Relaxed structures: PuNi5

In PuNi5, every Pu atom was replaced by La or Lu. Each began in the structure of PuNi5, and the atoms and the lattice relaxed within its symmetry.

LaNi5 (P6/mmm), spin-polarized, relaxed in BEEF-vdW (VASP):
{"group": "P6/mmm", "cell": {"a": 5.03, "c": 4.01}, "sites": [["La", "1a", 0, 0, 0], ["Ni", "2c", "1/3", "2/3", 0], ["Ni", "3g", 0, 0.5, 0.5]]}

LuNi5 (P6/mmm), spin-polarized, relaxed in LDA (our DFT code) (doubtful):
{"group": "P6/mmm", "cell": {"a": 4.7, "c": 3.849}, "sites": [["Lu", "1a", 0, 0, 0], ["Ni", "2c", "1/3", "2/3", 0], ["Ni", "3g", 0, 0.5, 0.5]]}

LuNi5 (P6/mmm), spin-polarized, relaxed in BEEF-vdW (VASP):
{"group": "P6/mmm", "cell": {"a": 4.858, "c": 3.984}, "sites": [["Lu", "1a", 0, 0, 0], ["Ni", "2c", "1/3", "2/3", 0], ["Ni", "3g", 0, 0.5, 0.5]]}

LaNi5 (P6/mmm), held on the lattice of PuNi5, spin-polarized, relaxed in PBEsol (VASP):
{"group": "P6/mmm", "cell": {"a": 4.795, "c": 3.897}, "sites": [["La", "1a", 0, 0, 0], ["Ni", "2c", "1/3", "2/3", 0], ["Ni", "3g", 0, 0.5, 0.5]]}

LaNi5 (P6/mmm), held on the lattice of PuNi5, spin-polarized, relaxed in LDA (our DFT code) (doubtful):
{"group": "P6/mmm", "cell": {"a": 4.743, "c": 3.857}, "sites": [["La", "1a", 0, 0, 0], ["Ni", "2c", "1/3", "2/3", 0], ["Ni", "3g", 0, 0.5, 0.5]]}

LaNi5 (P6/mmm), held on the lattice of PuNi5, spin-polarized, relaxed in BEEF-vdW (VASP):
{"group": "P6/mmm", "cell": {"a": 4.873, "c": 3.984}, "sites": [["La", "1a", 0, 0, 0], ["Ni", "2c", "1/3", "2/3", 0], ["Ni", "3g", 0, 0.5, 0.5]]}

LaNi5 (P6/mmm), held on the lattice of PuNi5, spin-polarized, relaxed in r2SCAN (our DFT code):
{"group": "P6/mmm", "cell": {"a": 4.852, "c": 3.932}, "sites": [["La", "1a", 0, 0, 0], ["Ni", "2c", "1/3", "2/3", 0], ["Ni", "3g", 0, 0.5, 0.5]]}
